Relaxed structures: Na2Si2O5

Biaxial strain was applied to Na2Si2O5 in the (100) plane. Positive strain is tensile. Indices refer to the conventional cell of the ordered crystal (P4/mmm). The atoms and the rest of the lattice relaxed, so that the only stress is the imposed one.

Na2Si2O5 (P4/mmm), -1% biaxial strain in the (100) plane, relaxed in PBE (VASP):
{"group": "Pmmm", "cell": {"a": 3.405, "b": 3.484, "c": 7.494}, "sites": [["Na", "1a", 0, 0, 0], ["Na", "1c", 0, 0, 0.5], ["O", "1h", 0.5, 0.5, 0.5], ["O", "2r", 0, 0.5, 0.218], ["O", "2s", 0.5, 0, 0.2361], ["Si", "2t", 0.5, 0.5, 0.2742]]}

Na2Si2O5 (P4/mmm), -0.5% biaxial strain in the (100) plane, relaxed in PBE (VASP):
{"group": "Pmmm", "cell": {"a": 3.423, "b": 3.465, "c": 7.532}, "sites": [["Na", "1a", 0, 0, 0], ["Na", "1c", 0, 0, 0.5], ["O", "1h", 0.5, 0.5, 0.5], ["O", "2r", 0, 0.5, 0.2223], ["O", "2s", 0.5, 0, 0.2331], ["Si", "2t", 0.5, 0.5, 0.2749]]}

Na2Si2O5 (P4/mmm), +0.5% biaxial strain in the (100) plane, relaxed in PBE (VASP):
{"group": "Pmmm", "cell": {"a": 3.394, "b": 3.457, "c": 7.607}, "sites": [["Na", "1a", 0, 0, 0], ["Na", "1c", 0, 0, 0.5], ["O", "1h", 0.5, 0.5, 0.5], ["O", "2r", 0, 0.5, 0.2187], ["O", "2s", 0.5, 0, 0.2387], ["Si", "2t", 0.5, 0.5, 0.2763]]}

Na2Si2O5 (P4/mmm), +1% biaxial strain in the (100) plane, relaxed in PBE (VASP):
{"group": "Pmmm", "cell": {"a": 3.346, "b": 3.474, "c": 7.645}, "sites": [["Na", "1a", 0, 0, 0], ["Na", "1c", 0, 0, 0.5], ["O", "1h", 0.5, 0.5, 0.5], ["O", "2r", 0, 0.5, 0.2109], ["O", "2s", 0.5, 0, 0.2473], ["Si", "2t", 0.5, 0.5, 0.277]]}

Na2Si2O5 (P4/mmm), +1% biaxial strain in the (100) plane, other dimensions held, relaxed in PBE (VASP):
{"group": "Pmmm", "cell": {"a": 3.44, "b": 3.474, "c": 7.645}, "sites": [["Na", "1a", 0, 0, 0], ["Na", "1c", 0, 0, 0.5], ["O", "1h", 0.5, 0.5, 0.5], ["O", "2r", 0, 0.5, 0.2255], ["O", "2s", 0.5, 0, 0.2352], ["Si", "2t", 0.5, 0.5, 0.2774]]}
